Computed properties of Cd7SeTe6 (R3m)

Cd7SeTe6 was modelled from Zn7SeTe6 (R3m; itself made from ZnTe by substitution) by replacing Zn by Cd.

How was it computed?
Structure relaxed by r2SCAN in a DFT program. Also run on that structure: the hybrid HSE06.

Computing times, on virtual CPUs of a shared AMD EPYC server
Method | k-points | One run
r2SCAN | 6×6×6 | 3.1 min on 2 CPUs
HSE06 | 3×3×3 | 83 s on 4 CPUs
One run is the wall time to compute the 14-atom cell from scratch, at fixed geometry with those k-points, plus any analysis of its bands, orbitals and charges, which differs between methods.

Spin-orbit coupling is left out of the properties listed below, though the crystal holds Te. For the thermal conductivity, force constants were fitted to randomly displaced supercells, with k-meshes of their own, for the phonons' Boltzmann equation with three-phonon, four-phonon and isotope scattering. The crystal is perfect, ordered and at its 0 K volume, and conduction and scattering by electrons are left out. With r2SCAN or PBEsol, half of about 90 measured crystals came within a fifth and nine in ten within a factor of 2, not counting the softest and most anharmonic, for which no value is given. Heat that tunnels between modes is added, by Wigner's formula. Where no program gave Born charges under r2SCAN, PBEsol's were used, which in eleven tests changed a value by up to 4%. A random alloy can conduct several times less than an ordered one, and tens of times less if its masses differ widely. A learned potential lacks long-range dipole forces, and is typically 10 to 25% from DFT.

Where are the atoms?
Trigonal, R3m (No. 160, hexagonal axes), with a = 4.597 Å, c = 78.742 Å
Cd 3a (0, 0, 0.6429), 3a (0, 0, 0.9278), 3a (0, 0, 0.2127), 3a (0, 0, 0.4976), 3a (0, 0, 0.7881), 3a (0, 0, 0.0731), 3a (0, 0, 0.3580)
Se 3a (0, 0, 0.8219)
Te 3a (0, 0, 0.9638), 3a (0, 0, 0.2487), 3a (0, 0, 0.5337), 3a (0, 0, 0.1090), 3a (0, 0, 0.3940), 3a (0, 0, 0.6789)

What does the calculation predict?
Method | Band gap (eV) | Formation energy (eV/atom) | Volume per atom (Å³) | Mean lattice thermal conductivity at 300 K (W/(m K))
r2SCAN | 0.89 | −0.586 | 34.31 | 4.35
HSE06 | 1.28 | n/a | n/a | n/a

In r2SCAN the gap is direct; the valence edge is mainly Te p. PBEsol in a DFT program disagrees on the band gap, giving 0.40 eV. The machine-learned potential PET-OMAD-S disagrees on the formation energy, giving −0.398 eV/atom.

What is known of its stability?
At 0 K, r2SCAN finds no imaginary vibration at the zone centre.